Computed properties of Ca2SnS2O2 (Pbam)

Ca2SnS2O2 was built from Ca2SnO4 (Pbam) by replacing 50% of the O by S in an ordered pattern.

HSE06: hybrid DFT (VASP), gave the structure
r2SCAN: meta-GGA DFT (VASP), relaxed for itself
MACE-MPA-0: machine-learned potential, relaxed for itself

Computing times, on virtual CPUs of a shared Intel Xeon server
Method | k-points | One run
HSE06 (VASP) | 2×2×4 | 9.9 min on 16 CPUs
r2SCAN (VASP) | 4×3×8 | 3.1 min on 4 CPUs
SCAN (VASP) | 4×3×8 | 6.7 min on 4 CPUs
TPSSh (VASP) | 3×2×4 | 8.3 min on 16 CPUs
MACE-MPA-0 | n/a | under 1 s on 1 CPU
One run is the wall time to compute the 14-atom cell from scratch, at fixed geometry with those k-points, plus any analysis of its bands, orbitals and charges, which differs between methods. Semilocal runs correct the energies, forces and stresses of HSE06 (VASP) for a coarse k-mesh, and a single run's time leaves them out.

The formation energy's elemental references include the S8 molecule. The HSE06 k-mesh is coarse, which can put its gap about 0.1 eV off.

The crystal is orthorhombic (Pbam). Its primitive cell in POSCAR format:
Ca2SnS2O2
1.0
5.8995 0 0
0 12.1909 0
0 0 3.5044
O S Ca Sn
4 4 4 2
Direct
0.2329 0.021 0
0.7671 0.979 0
0.7329 0.479 0
0.2671 0.521 0
0.1277 0.8102 0.5
0.8723 0.1898 0.5
0.6277 0.6898 0.5
0.3723 0.3102 0.5
0.0284 0.3564 0
0.9716 0.6436 0
0.5284 0.1436 0
0.4716 0.8564 0
0 0 0.5
0.5 0.5 0.5

Ca has 2 O at 2.30 to 2.45 and 4 S at 2.74 to 2.84 Å; Sn has 4 O at 2.24 and 2 S at 2.43 Å.

Band gap (eV): HSE06 gives 1.91, r2SCAN gives 1.25
Formation energy (eV/atom): HSE06 gives −1.810, r2SCAN gives −1.967, MACE-MPA-0 gives −1.813
Volume per atom (Å³): HSE06 gives 18.00, r2SCAN gives 18.11, MACE-MPA-0 gives 18.60
Bulk modulus (GPa): MACE-MPA-0 gives 74
Harmonic-mean electron mass (m_e): r2SCAN gives 0.373
Harmonic-mean hole mass (m_e): r2SCAN gives 1.22

Local-orbital LDA in the program SIESTA disagrees on the band gap, giving 0.67 eV.

At 0 K, MACE-MPA-0 finds it unstable, with imaginary vibration at the zone centre (down to 87i cm⁻¹).